Relaxed structures: TiAgCuAl

In TiAgCuAl, every Ti atom was replaced by Zr, Nb or Ta. Each began in the structure of TiAgCuAl, and the atoms and the lattice relaxed within its symmetry.

TiAgCuAl (P4mm), relaxed in PBEsol (our DFT code):
{"group": "P4mm", "cell": {"a": 2.817, "c": 7.422}, "sites": [["Ag", "1b", 0.5, 0.5, 0.1063], ["Al", "1b", 0.5, 0.5, 0.6463], ["Cu", "1a", 0, 0, 0.858], ["Ti", "1a", 0, 0, 0.3893]]}

TiAgCuAl (P4mm), relaxed in PBE (GPAW):
{"group": "P4mm", "cell": {"a": 2.858, "c": 7.553}, "sites": [["Ag", "1b", 0.5, 0.5, 0.1081], ["Al", "1b", 0.5, 0.5, 0.6444], ["Cu", "1a", 0, 0, 0.8559], ["Ti", "1a", 0, 0, 0.3916]]}

TiAgCuAl (P4mm), relaxed in r2SCAN (our DFT code):
{"group": "P4mm", "cell": {"a": 2.831, "c": 7.497}, "sites": [["Ag", "1b", 0.5, 0.5, 0.1055], ["Al", "1b", 0.5, 0.5, 0.6468], ["Cu", "1a", 0, 0, 0.8557], ["Ti", "1a", 0, 0, 0.392]]}

ZrAgCuAl (P4mm), relaxed in PBE (GPAW):
{"group": "P4mm", "cell": {"a": 3.084, "c": 7.088}, "sites": [["Ag", "1b", 0.5, 0.5, 0.0903], ["Al", "1b", 0.5, 0.5, 0.6661], ["Cu", "1a", 0, 0, 0.8566], ["Zr", "1a", 0, 0, 0.3869]]}

ZrAgCuAl (P4mm), relaxed in r2SCAN (our DFT code):
{"group": "P4mm", "cell": {"a": 3.058, "c": 7.056}, "sites": [["Ag", "1b", 0.5, 0.5, 0.0869], ["Al", "1b", 0.5, 0.5, 0.669], ["Cu", "1a", 0, 0, 0.8577], ["Zr", "1a", 0, 0, 0.3865]]}

NbAgCuAl (P4mm), relaxed in PBE (GPAW):
{"group": "P4mm", "cell": {"a": 2.88, "c": 7.525}, "sites": [["Ag", "1b", 0.5, 0.5, 0.1025], ["Al", "1b", 0.5, 0.5, 0.6508], ["Cu", "1a", 0, 0, 0.8556], ["Nb", "1a", 0, 0, 0.3911]]}

NbAgCuAl (P4mm), relaxed in r2SCAN (our DFT code):
{"group": "P4mm", "cell": {"a": 2.86, "c": 7.454}, "sites": [["Ag", "1b", 0.5, 0.5, 0.0987], ["Al", "1b", 0.5, 0.5, 0.6542], ["Cu", "1a", 0, 0, 0.8556], ["Nb", "1a", 0, 0, 0.3914]]}

TaAgCuAl (P4mm), relaxed in PBE (GPAW):
{"group": "P4mm", "cell": {"a": 2.883, "c": 7.513}, "sites": [["Ag", "1b", 0.5, 0.5, 0.1031], ["Al", "1b", 0.5, 0.5, 0.6504], ["Cu", "1a", 0, 0, 0.8558], ["Ta", "1a", 0, 0, 0.3907]]}

TaAgCuAl (P4mm), relaxed in r2SCAN (our DFT code):
{"group": "P4mm", "cell": {"a": 2.857, "c": 7.436}, "sites": [["Ag", "1b", 0.5, 0.5, 0.1001], ["Al", "1b", 0.5, 0.5, 0.6531], ["Cu", "1a", 0, 0, 0.8558], ["Ta", "1a", 0, 0, 0.391]]}

ZrAgCuAl (P4mm), held on the lattice of TiAgCuAl, relaxed in PBEsol (our DFT code):
{"group": "P4mm", "cell": {"a": 2.817, "c": 7.422}, "sites": [["Ag", "1b", 0.5, 0.5, 0.0909], ["Al", "1b", 0.5, 0.5, 0.6639], ["Cu", "1a", 0, 0, 0.858], ["Zr", "1a", 0, 0, 0.3872]]}

ZrAgCuAl (P4mm), held on the lattice of TiAgCuAl, relaxed in PBE (GPAW):
{"group": "P4mm", "cell": {"a": 2.858, "c": 7.555}, "sites": [["Ag", "1b", 0.5, 0.5, 0.0927], ["Al", "1b", 0.5, 0.5, 0.6618], ["Cu", "1a", 0, 0, 0.8565], ["Zr", "1a", 0, 0, 0.389]]}

ZrAgCuAl (P4mm), held on the lattice of TiAgCuAl, relaxed in r2SCAN (our DFT code):
{"group": "P4mm", "cell": {"a": 2.83, "c": 7.502}, "sites": [["Ag", "1b", 0.5, 0.5, 0.0897], ["Al", "1b", 0.5, 0.5, 0.6646], ["Cu", "1a", 0, 0, 0.8566], ["Zr", "1a", 0, 0, 0.3891]]}
